Relaxed structures: MoP2

In MoP2, one Mo atom in 12 was replaced by In or Sb. All runs used one cell of 36 atoms, in which the atoms and the lattice relaxed.

In substituting for Mo in MoP2 (Cmc21), 1 in 12, relaxed in r2SCAN:
36
Lattice="4.8076 -5.623 -5.0163 -4.8076 5.6429 -5.0386 4.8076 5.623 5.0163" pbc="T T T"
P 1.471 -0.853 -8.181
Mo -0.047 1.047 -7.533
P -0.001 3.391 -6.545
P 3.205 3.471 -6.488
P 1.543 0.725 -5.606
Mo 3.205 -1.04 -4.98
Mo -1.603 4.594 -5.009
Mo 1.614 4.596 -5.024
Mo 4.796 4.596 -5.024
P 1.611 2.241 -4.051
P 4.799 2.241 -4.051
P 3.205 -3.35 -4.031
P -1.603 2.256 -4.027
P 0.132 4.77 -3.165
P 1.602 -0.768 -3.086
P 4.809 -0.768 -3.086
P 3.205 4.847 -3.094
In -1.603 6.854 -2.777
Mo -0.007 1.056 -2.506
Mo 3.205 1.06 -2.5
Mo 6.417 1.056 -2.506
Mo 1.65 6.67 -2.517
P -0.023 3.396 -1.509
P 3.205 3.37 -1.504
P 6.434 3.396 -1.509
P 1.604 9.014 -1.529
P 1.617 0.775 -0.612
P 4.793 0.775 -0.612
P 8.013 0.793 -0.589
P 0.059 6.348 -0.59
P 3.205 6.397 -0.59
Mo 1.593 4.578 0.012
Mo 4.818 4.578 0.012
P 1.371 2.308 0.889
P 5.039 2.308 0.889
P 3.205 4.867 1.943

In substituting for Mo in MoP2 (Cmc21), 1 in 12, relaxed in PBEsol:
36
Lattice="4.7454 -5.5904 -4.9693 -4.7454 5.612 -4.9935 4.7454 5.5904 4.9693" pbc="T T T"
P 1.448 -0.858 -8.098
Mo -0.047 1.042 -7.466
P -0.003 3.342 -6.476
P 3.164 3.41 -6.422
P 1.533 0.737 -5.562
Mo -1.582 4.573 -4.967
Mo 1.592 4.573 -4.989
Mo 4.735 4.573 -4.989
Mo 3.164 -1.026 -4.941
P 3.164 -3.3 -3.986
P -1.582 2.279 -3.981
P 1.591 2.262 -4.008
P 4.736 2.262 -4.008
P 1.581 -0.77 -3.055
P 4.746 -0.77 -3.055
P 0.134 4.733 -3.128
P 3.164 4.805 -3.07
In -1.582 6.789 -2.795
Mo -0.006 1.052 -2.49
Mo 3.164 1.055 -2.482
Mo 6.333 1.052 -2.49
Mo 1.629 6.632 -2.497
P -0.025 3.344 -1.481
P 3.164 3.325 -1.479
P 6.352 3.344 -1.481
P 1.584 8.932 -1.507
P 1.593 0.778 -0.609
P 4.734 0.778 -0.609
P 7.909 0.797 -0.585
P 0.049 6.328 -0.592
P 3.164 6.375 -0.579
Mo 1.572 4.56 0.006
Mo 4.755 4.56 0.006
P 1.327 2.325 0.883
P 5 2.325 0.883
P 3.164 4.824 1.922

In substituting for Mo in MoP2 (Cmc21), 1 in 12, relaxed in r2SCAN+rVV10:
36
Lattice="4.7923 -5.6151 -5.0051 -4.7923 5.635 -5.0273 4.7923 5.6151 5.0051" pbc="T T T"
P 1.466 -0.855 -8.162
Mo -0.045 1.046 -7.517
P 0 3.381 -6.53
P 3.195 3.457 -6.473
P 1.54 0.728 -5.594
Mo 3.195 -1.037 -4.97
Mo -1.597 4.588 -4.998
Mo 1.609 4.59 -5.015
Mo 4.781 4.59 -5.015
P 3.195 -3.34 -4.021
P 1.607 2.244 -4.042
P 4.783 2.244 -4.042
P -1.597 2.258 -4.018
P 0.131 4.76 -3.157
P 1.596 -0.769 -3.078
P 4.794 -0.769 -3.078
P 3.195 4.837 -3.087
In -1.597 6.836 -2.773
Mo -0.007 1.055 -2.501
Mo 3.195 1.059 -2.495
Mo 6.396 1.055 -2.501
Mo 1.642 6.661 -2.512
P -0.024 3.386 -1.504
P 3.195 3.362 -1.5
P 6.413 3.386 -1.504
P 1.598 8.996 -1.525
P 1.612 0.777 -0.61
P 4.777 0.777 -0.61
P 7.987 0.795 -0.586
P 0.057 6.343 -0.589
P 3.195 6.391 -0.587
Mo 1.588 4.573 0.011
Mo 4.802 4.573 0.011
P 1.368 2.309 0.889
P 5.022 2.309 0.889
P 3.195 4.856 1.938

In substituting for Mo in MoP2 (Cmc21), 1 in 12, relaxed in HSE06:
36
Lattice="4.7665 -5.5808 -4.9699 -4.7665 5.6072 -4.9995 4.7665 5.5808 4.9699" pbc="T T T"
P 1.452 -0.854 -8.108
Mo -0.04 1.039 -7.473
P 0.001 3.362 -6.489
P 3.178 3.431 -6.43
P 1.534 0.726 -5.565
Mo -1.589 4.571 -4.967
Mo 1.603 4.573 -4.986
Mo 4.752 4.573 -4.986
Mo 3.178 -1.023 -4.934
P 3.178 -3.314 -3.98
P 1.6 2.24 -4.016
P 4.755 2.24 -4.016
P -1.589 2.253 -3.993
P 1.584 -0.761 -3.059
P 4.771 -0.761 -3.059
P 0.137 4.727 -3.139
P 3.178 4.812 -3.072
In -1.589 6.806 -2.803
Mo -0.01 1.047 -2.486
Mo 6.365 1.047 -2.486
Mo 3.178 1.052 -2.477
Mo 1.629 6.62 -2.503
P 3.178 3.34 -1.488
P -0.025 3.36 -1.487
P 6.381 3.36 -1.487
P 1.587 8.943 -1.519
P 1.6 0.774 -0.607
P 4.756 0.774 -0.607
P 7.944 0.795 -0.582
P 0.055 6.307 -0.595
P 3.178 6.35 -0.587
Mo 1.578 4.556 0.006
Mo 4.777 4.556 0.006
P 1.346 2.304 0.881
P 5.009 2.304 0.881
P 3.178 4.826 1.922

Sb substituting for Mo in MoP2 (Cmc21), 1 in 12, relaxed in r2SCAN:
36
Lattice="4.8183 -5.6358 -5.034 -4.8183 5.6505 -5.0505 4.8183 5.6358 5.034" pbc="T T T"
P 1.481 -0.861 -8.216
Mo -0.068 1.036 -7.541
P 0.001 3.388 -6.559
P 3.212 3.529 -6.526
P 1.557 0.707 -5.617
Mo 3.212 -1.056 -4.96
Mo -1.606 4.585 -5.048
Mo 1.622 4.592 -5.038
Mo 4.802 4.592 -5.038
P 1.614 2.231 -4.061
P 4.81 2.231 -4.061
P 3.212 -3.386 -4.038
P -1.606 2.259 -4.042
P 0.125 4.774 -3.182
P 1.608 -0.772 -3.084
P 4.816 -0.772 -3.084
P 3.212 4.843 -3.105
Sb -1.606 6.955 -2.838
Mo -0.008 1.065 -2.509
Mo 3.212 1.058 -2.496
Mo 6.432 1.065 -2.509
Mo 1.674 6.672 -2.507
P -0.029 3.414 -1.518
P 3.212 3.377 -1.503
P 6.453 3.414 -1.518
P 1.605 9.024 -1.525
P 1.611 0.769 -0.61
P 4.813 0.769 -0.61
P 8.03 0.793 -0.598
P 0.049 6.342 -0.583
P 3.212 6.402 -0.579
Mo 1.598 4.585 0.022
Mo 4.826 4.585 0.022
P 1.338 2.303 0.903
P 5.086 2.303 0.903
P 3.212 4.908 1.923

Sb substituting for Mo in MoP2 (Cmc21), 1 in 12, relaxed in PBEsol:
36
Lattice="4.7548 -5.5998 -4.9921 -4.7548 5.6119 -5.0057 4.7548 5.5998 4.9921" pbc="T T T"
P 1.456 -0.869 -8.139
Mo -0.064 1.029 -7.474
P 0.002 3.335 -6.492
P 3.17 3.443 -6.447
P 1.549 0.722 -5.58
Mo -1.585 4.563 -5.004
Mo 1.6 4.565 -5.002
Mo 4.74 4.565 -5.002
Mo 3.17 -1.041 -4.928
P 3.17 -3.334 -3.998
P 1.592 2.249 -4.018
P 4.748 2.249 -4.018
P -1.585 2.279 -3.997
P 1.587 -0.773 -3.056
P 4.753 -0.773 -3.056
P 0.129 4.731 -3.147
P 3.17 4.798 -3.08
Sb -1.585 6.857 -2.866
Mo -0.008 1.056 -2.494
Mo 3.17 1.054 -2.477
Mo 6.348 1.056 -2.494
Mo 1.649 6.629 -2.482
P 3.17 3.33 -1.476
P -0.029 3.359 -1.49
P 6.369 3.359 -1.49
P 1.583 8.935 -1.5
P 1.583 0.776 -0.61
P 4.757 0.776 -0.61
P 7.925 0.797 -0.595
P 0.036 6.321 -0.587
P 3.17 6.374 -0.564
Mo 1.574 4.563 0.019
Mo 4.766 4.563 0.019
P 1.286 2.319 0.893
P 5.054 2.319 0.893
P 3.17 4.847 1.916

Sb substituting for Mo in MoP2 (Cmc21), 1 in 12, relaxed in r2SCAN+rVV10:
36
Lattice="4.8029 -5.6275 -5.0238 -4.8029 5.6414 -5.0394 4.8029 5.6275 5.0238" pbc="T T T"
P 1.476 -0.864 -8.198
Mo -0.066 1.034 -7.525
P 0.002 3.378 -6.545
P 3.202 3.512 -6.509
P 1.554 0.709 -5.606
Mo 3.202 -1.053 -4.952
Mo -1.601 4.579 -5.038
Mo 1.617 4.586 -5.028
Mo 4.787 4.586 -5.028
P 1.609 2.233 -4.052
P 4.795 2.233 -4.052
P 3.202 -3.376 -4.029
P -1.601 2.261 -4.033
P 0.125 4.764 -3.174
P 1.603 -0.772 -3.077
P 4.801 -0.772 -3.077
P 3.202 4.832 -3.098
Sb -1.601 6.936 -2.834
Mo -0.008 1.063 -2.504
Mo 3.202 1.057 -2.491
Mo 6.412 1.063 -2.504
Mo 1.667 6.662 -2.501
P -0.029 3.404 -1.513
P 3.202 3.368 -1.498
P 6.433 3.404 -1.513
P 1.599 9.005 -1.521
P 1.606 0.771 -0.609
P 4.797 0.771 -0.609
P 8.005 0.796 -0.597
P 0.047 6.337 -0.583
P 3.202 6.395 -0.576
Mo 1.593 4.579 0.021
Mo 4.811 4.579 0.021
P 1.332 2.304 0.902
P 5.072 2.304 0.902
P 3.202 4.894 1.921

Sb substituting for Mo in MoP2 (Cmc21), 1 in 12, relaxed in HSE06:
36
Lattice="4.7695 -5.5981 -4.9942 -4.7695 5.6164 -5.0146 4.7695 5.5981 4.9942" pbc="T T T"
P 1.463 -0.87 -8.153
Mo -0.057 1.024 -7.488
P 0.008 3.359 -6.513
P 3.18 3.495 -6.469
P 1.543 0.705 -5.578
Mo -1.59 4.559 -5.013
Mo 1.604 4.572 -5.003
Mo 4.755 4.572 -5.003
Mo 3.18 -1.04 -4.92
P 3.18 -3.353 -3.996
P 1.599 2.233 -4.031
P 4.761 2.233 -4.031
P -1.59 2.253 -4.015
P 0.127 4.729 -3.159
P 1.587 -0.762 -3.06
P 4.772 -0.762 -3.06
P 3.18 4.811 -3.086
Sb -1.59 6.918 -2.842
Mo -0.008 1.059 -2.491
Mo 3.18 1.052 -2.479
Mo 6.368 1.059 -2.491
Mo 1.647 6.622 -2.494
P 3.18 3.348 -1.489
P -0.031 3.379 -1.496
P 6.391 3.379 -1.496
P 1.582 8.957 -1.519
P 1.602 0.766 -0.604
P 4.758 0.766 -0.604
P 7.949 0.796 -0.594
P 0.047 6.303 -0.584
P 3.18 6.356 -0.578
Mo 1.582 4.562 0.017
Mo 4.777 4.562 0.017
P 1.313 2.299 0.894
P 5.046 2.299 0.894
P 3.18 4.876 1.91
